Computed properties of TiNiPt2AlGa (Pmm2)

TiNiPt2AlGa was modelled from TiCoPt2Al2 (Amm2; itself made from TiAl2 by substitution) by replacing Co by Ni, then making a 1 + 1 superlattice of Al and Ga (001) planes (on the ordered crystal's own axes).

r2SCAN: meta-GGA DFT (our DFT code), gave the structure
HSE06: hybrid DFT (our DFT code), at the r2SCAN geometry
PET-OMat-S: machine-learned potential, relaxed for itself
HSE12: hybrid DFT (our DFT code), at the r2SCAN geometry

Computing times, on virtual CPUs of a shared AMD EPYC server
Method | k-points | One run
r2SCAN (our DFT code) | 8×8×3 | 1.9 min on 1 CPU
r2SCAN (GPAW) | 8×8×3 | not given
r2SCAN+rVV10 (our DFT code) | 8×8×3 | 80 s on 1 CPU
HSE06 (our DFT code) | 8×8×3 | 2 min on 8 CPUs
HSE12 (our DFT code) | 8×8×3 | 1.7 min on 8 CPUs
PET-OMat-S | n/a | under 1 s on 1 CPU
One run is the wall time to compute the 12-atom cell from scratch, at fixed geometry with those k-points, plus any analysis of its bands, orbitals and charges, which differs between methods.

The properties listed below are for a state with no moment on Ni. HSE06 tends to make a metal's bands too wide and its moments too large, so a GGA is often nearer to measurement. HSE12 tends to make a metal's bands too wide and its moments too large, so a GGA is often nearer to measurement. HSE12 is a refit of the screened hybrid HSE06, with more exact exchange. The density of states is a broadened average over interpolated bands, and can be 20% or more from the value at the Fermi level itself.

Formation energy (eV/atom): r2SCAN gives −0.704, PET-OMat-S gives −0.665
Volume per atom (Å³): r2SCAN gives 14.19, PET-OMat-S gives 14.48
Bulk modulus (GPa): PET-OMat-S gives 164
Density of states within 0.4 eV of E_F (states/eV per atom): r2SCAN gives 0.63, HSE06 gives 0.49, HSE12 gives 0.44

It has no band gap in r2SCAN. It has none in HSE06 or HSE12 either.

At 0 K, PBEsol in our DFT code finds no imaginary vibration at the zone centre.

data_TiNiPt2AlGa
_symmetry_space_group_name_H-M 'Pmm2'
_symmetry_Int_Tables_number 25
_cell_length_a 3.873
_cell_length_b 3.913
_cell_length_c 11.233
_cell_angle_alpha 90
_cell_angle_beta 90
_cell_angle_gamma 90
loop_
_atom_site_label
_atom_site_fract_x
_atom_site_fract_y
_atom_site_fract_z
Ga1 0.5 0 0.9974
Al1 0 0 0.4933
Ga2 0 0.5 0.9904
Al2 0.5 0.5 0.4886
Ti1 0.5 0 0.6822
Ti2 0 0 0.1802
Ni1 0 0 0.8485
Ni2 0.5 0 0.3465
Pt1 0.5 0.5 0.8298
Pt2 0 0.5 0.3364
Pt3 0 0.5 0.6503
Pt4 0.5 0.5 0.1566